Relaxed structures: MgZnO2

The Mg and Zn atoms of MgZnO2 were arranged in different patterns on the sites that they share. All patterns used one cell of 16 atoms with 8 of these sites, and the atoms and the lattice relaxed.

MgZnO2 (C2/c), relaxed in PBE (Quantum ESPRESSO):
{"group": "C2/c", "cell": {"a": 10.514, "b": 6.062, "c": 5.259, "beta": 109.49}, "sites": [["Mg", "8f", 0.126, 0.1258, 0.5049], ["O", "4e", 0, 0.1182, 0.75], ["O", "4e", 0, 0.3695, 0.25], ["O", "8f", 0.2487, 0.1246, 0.2551], ["Zn", "8f", 0.1242, 0.3748, 0.9945]]}

MgZnO2 (P-1), relaxed in PBE (Quantum ESPRESSO):
{"group": "P-1", "cell": {"a": 5.262, "b": 6.065, "c": 6.071, "alpha": 60.06, "beta": 73.24, "gamma": 73.22}, "sites": [["Mg", "1d", 0.5, 0, 0], ["Mg", "1f", 0.5, 0, 0.5], ["Mg", "2i", 0.0049, 0.748, 0.2495], ["O", "2i", 0.2462, 0.3731, 0.3795], ["O", "2i", 0.2487, 0.3699, 0.8759], ["O", "2i", 0.251, 0.8814, 0.8747], ["O", "2i", 0.254, 0.8764, 0.3704], ["Zn", "1e", 0.5, 0.5, 0], ["Zn", "1h", 0.5, 0.5, 0.5], ["Zn", "2i", 0.0057, 0.7494, 0.749]]}
